Relaxed structures: Fe2Ni

Biaxial strain was applied to Fe2Ni in the (010) plane. Positive strain is tensile. The atoms and the rest of the lattice relaxed, so that the only stress is the imposed one.

Fe2Ni (Immm), spin-polarized, relaxed in PBEsol (our DFT code):
{"group": "Immm", "cell": {"a": 2.505, "b": 3.385, "c": 7.806}, "sites": [["Fe", "4i", 0, 0, 0.3348], ["Ni", "2a", 0, 0, 0]]}

Fe2Ni (Immm), spin-polarized, relaxed in r2SCAN (VASP) (doubtful: it relaxed to a cell whose proportions differ from the given one's by over 8%):
{"group": "Immm", "cell": {"a": 2.629, "b": 3.163, "c": 8.318}, "sites": [["Fe", "4i", 0, 0, 0.3348], ["Ni", "2a", 0, 0, 0]]}

Fe2Ni (Immm), -1% biaxial strain in the (010) plane, spin-polarized, relaxed in PBEsol (our DFT code):
{"group": "Immm", "cell": {"a": 2.48, "b": 3.436, "c": 7.727}, "sites": [["Fe", "4i", 0, 0, 0.3347], ["Ni", "2a", 0, 0, 0]]}

Fe2Ni (Immm), -1% biaxial strain in the (010) plane, spin-polarized, relaxed in r2SCAN (VASP) (doubtful: it relaxed to a cell whose proportions differ from the given one's by over 8%):
{"group": "Immm", "cell": {"a": 2.602, "b": 3.211, "c": 8.232}, "sites": [["Fe", "4i", 0, 0, 0.3348], ["Ni", "2a", 0, 0, 0]]}

Fe2Ni (Immm), +1% biaxial strain in the (010) plane, spin-polarized, relaxed in PBEsol (our DFT code):
{"group": "Immm", "cell": {"a": 2.53, "b": 3.334, "c": 7.884}, "sites": [["Fe", "4i", 0, 0, 0.3347], ["Ni", "2a", 0, 0, 0]]}

Fe2Ni (Immm), +1% biaxial strain in the (010) plane, spin-polarized, relaxed in r2SCAN (VASP) (doubtful: it relaxed to a cell whose proportions differ from the given one's by over 8%):
{"group": "Immm", "cell": {"a": 2.655, "b": 3.118, "c": 8.398}, "sites": [["Fe", "4i", 0, 0, 0.3343], ["Ni", "2a", 0, 0, 0]]}

Fe2Ni (Immm), +2% biaxial strain in the (010) plane, spin-polarized, relaxed in PBEsol (our DFT code):
{"group": "Immm", "cell": {"a": 2.555, "b": 3.282, "c": 7.962}, "sites": [["Fe", "4i", 0, 0, 0.3344], ["Ni", "2a", 0, 0, 0]]}

Fe2Ni (Immm), +2% biaxial strain in the (010) plane, spin-polarized, relaxed in r2SCAN (VASP) (doubtful: it relaxed to a cell whose proportions differ from the given one's by over 8%):
{"group": "Immm", "cell": {"a": 2.681, "b": 3.072, "c": 8.481}, "sites": [["Fe", "4i", 0, 0, 0.3341], ["Ni", "2a", 0, 0, 0]]}

Fe2Ni (Immm), +2% biaxial strain in the (010) plane, other dimensions held, spin-polarized, relaxed in PBEsol (our DFT code):
{"group": "Immm", "cell": {"a": 2.555, "b": 3.385, "c": 7.962}, "sites": [["Fe", "4i", 0, 0, 0.3348], ["Ni", "2a", 0, 0, 0]]}

Fe2Ni (Immm), +2% biaxial strain in the (010) plane, other dimensions held, spin-polarized, relaxed in r2SCAN (VASP) (doubtful: it relaxed to a cell whose proportions differ from the given one's by over 8%):
{"group": "Immm", "cell": {"a": 2.681, "b": 3.164, "c": 8.481}, "sites": [["Fe", "4i", 0, 0, 0.3345], ["Ni", "2a", 0, 0, 0]]}
